Relaxed structures: VMo2S4

A uniaxial stress strained VMo2S4 along [001]. Positive strain is tensile. The atoms and the rest of the lattice relaxed, so that the only stress is the imposed one.

VMo2S4 (C2/m), spin-polarized, relaxed in PBEsol (VASP):
{"group": "C2/m", "cell": {"a": 12.548, "b": 3.149, "c": 5.959, "beta": 114.29}, "sites": [["Mo", "4i", 0.2407, 0.5, 0.6852], ["S", "4i", 0.1018, 0, 0.4357], ["S", "4i", 0.1362, 0.5, 0.9703], ["V", "2a", 0, 0, 0]]}

VMo2S4 (C2/m), -1.2% uniaxial strain along [001], spin-polarized, relaxed in PBEsol (VASP):
{"group": "C2/m", "cell": {"a": 12.601, "b": 3.152, "c": 5.887, "beta": 114.03}, "sites": [["Mo", "4i", 0.2411, 0.5, 0.6865], ["S", "4i", 0.1023, 0, 0.4378], ["S", "4i", 0.1353, 0.5, 0.9693], ["V", "2a", 0, 0, 0]]}

VMo2S4 (C2/m), +1.2% uniaxial strain along [001], spin-polarized, relaxed in PBEsol (VASP):
{"group": "C2/m", "cell": {"a": 12.504, "b": 3.146, "c": 6.03, "beta": 114.57}, "sites": [["Mo", "4i", 0.2403, 0.5, 0.684], ["S", "4i", 0.1013, 0, 0.4338], ["S", "4i", 0.1369, 0.5, 0.9713], ["V", "2a", 0, 0, 0]]}

VMo2S4 (C2/m), +2.4% uniaxial strain along [001], spin-polarized, relaxed in PBEsol (VASP):
{"group": "C2/m", "cell": {"a": 12.468, "b": 3.142, "c": 6.101, "beta": 114.88}, "sites": [["Mo", "4i", 0.2401, 0.5, 0.6829], ["S", "4i", 0.1009, 0, 0.4319], ["S", "4i", 0.1376, 0.5, 0.9722], ["V", "2a", 0, 0, 0]]}

VMo2S4 (C2/m), +2.4% uniaxial strain along [001], other dimensions held, spin-polarized, relaxed in PBEsol (VASP):
{"group": "C2/m", "cell": {"a": 12.6, "b": 3.149, "c": 6.101, "beta": 114.8}, "sites": [["Mo", "4i", 0.2405, 0.5, 0.6831], ["S", "4i", 0.1024, 0, 0.4329], ["S", "4i", 0.1374, 0.5, 0.9726], ["V", "2a", 0, 0, 0]]}
